Relaxed structures: Co2Zn2Ga

Films of Co2Zn2Ga with (100) faces were cut to different thicknesses. Each has the bulk's composition, and bare surfaces. Indices refer to the conventional cell of the ordered crystal (P4/mbm). The in-plane lattice was held at the bulk's, and all atoms relaxed.

Co2Zn2Ga (P4/mbm), relaxed in r2SCAN:
{"group": "P4/mbm", "cell": {"a": 5.874, "c": 3.745}, "sites": [["Co", "4g", 0.136, 0.636, 0], ["Ga", "2a", 0, 0, 0], ["Zn", "4h", 0.1607, 0.3393, 0.5]]}

The (100) surface of Co2Zn2Ga (P4/mbm), 5.9 Å film, spin-polarized, relaxed in PBEsol:
10
Lattice="5.882 0 0 0 3.6957 0 0 0 17.8285" pbc="T T F"
Zn 2.037 1.848 6.709
Co 3.678 0 6.814
Ga 0.066 0 7.198
Co 2.095 0 8.364
Zn 3.888 1.848 8.449
Zn 0.947 1.848 9.38
Co 5.036 0 9.465
Ga 3.007 0 10.63
Co 0.737 0 11.015
Zn 4.978 1.848 11.12

The (100) surface of Co2Zn2Ga (P4/mbm), 5.9 Å film, spin-polarized, relaxed in r2SCAN (doubtful):
10
Lattice="5.8741 0 0 0 3.7453 0 0 0 17.8285" pbc="T T F"
Zn 2.057 1.873 6.785
Ga 0.286 0 6.904
Co 3.747 0 7.018
Co 2.061 0 8.67
Zn 3.598 1.873 8.775
Zn 0.661 1.873 9.054
Co 4.998 0 9.159
Co 0.81 0 10.811
Ga 3.223 0 10.924
Zn 4.994 1.873 11.043

The (100) surface of Co2Zn2Ga (P4/mbm), 8.8 Å film, spin-polarized, relaxed in PBEsol:
15
Lattice="5.882 0 0 0 3.6957 0 0 0 20.7722" pbc="T T F"
Zn 1.978 1.848 6.698
Co 3.605 0 6.765
Ga 5.841 0 7.231
Co 1.996 0 8.298
Zn 3.919 1.848 8.419
Zn 0.898 1.848 9.453
Co 5.099 0 9.556
Ga 2.941 0 10.386
Co 0.783 0 11.216
Zn 4.984 1.848 11.32
Zn 1.963 1.848 12.353
Co 3.886 0 12.474
Ga 0.041 0 13.541
Co 2.277 0 14.007
Zn 3.904 1.848 14.075

The (100) surface of Co2Zn2Ga (P4/mbm), 11.8 Å film, spin-polarized, relaxed in PBEsol:
20
Lattice="5.882 0 0 0 3.6957 0 0 0 23.7159" pbc="T T F"
Zn 2.01 1.848 6.712
Co 3.634 0 6.779
Ga 5.877 0 7.219
Co 2.024 0 8.324
Zn 3.947 1.848 8.421
Zn 0.917 1.848 9.446
Co 5.132 0 9.534
Ga 3.005 0 10.401
Co 0.84 0 11.159
Zn 4.966 1.848 11.331
Zn 2.025 1.848 12.385
Co 3.781 0 12.557
Ga 0.064 0 13.315
Co 2.191 0 14.182
Zn 3.858 1.848 14.27
Zn 1.006 1.848 15.295
Co 4.965 0 15.392
Ga 2.936 0 16.497
Co 0.693 0 16.937
Zn 4.951 1.848 17.004

The (100) surface of Co2Zn2Ga (P4/mbm), 11.8 Å film, spin-polarized, relaxed in r2SCAN (doubtful):
20
Lattice="5.8741 0 0 0 3.7453 0 0 0 23.7159" pbc="T T F"
Co 3.609 0 6.751
Zn 1.921 1.873 6.792
Ga 0.011 0 7.171
Co 2.014 0 8.335
Zn 3.942 1.873 8.437
Co 5.148 0 9.508
Zn 0.917 1.873 9.469
Ga 3.031 0 10.409
Co 0.864 0 11.151
Zn 4.977 1.873 11.339
Zn 2.04 1.873 12.376
Co 3.801 0 12.565
Ga 0.094 0 13.307
Co 2.211 0 14.208
Zn 3.854 1.873 14.247
Zn 1.005 1.873 15.279
Co 4.951 0 15.381
Ga 2.948 0 16.545
Zn 4.858 1.873 16.924
Co 0.672 0 16.965
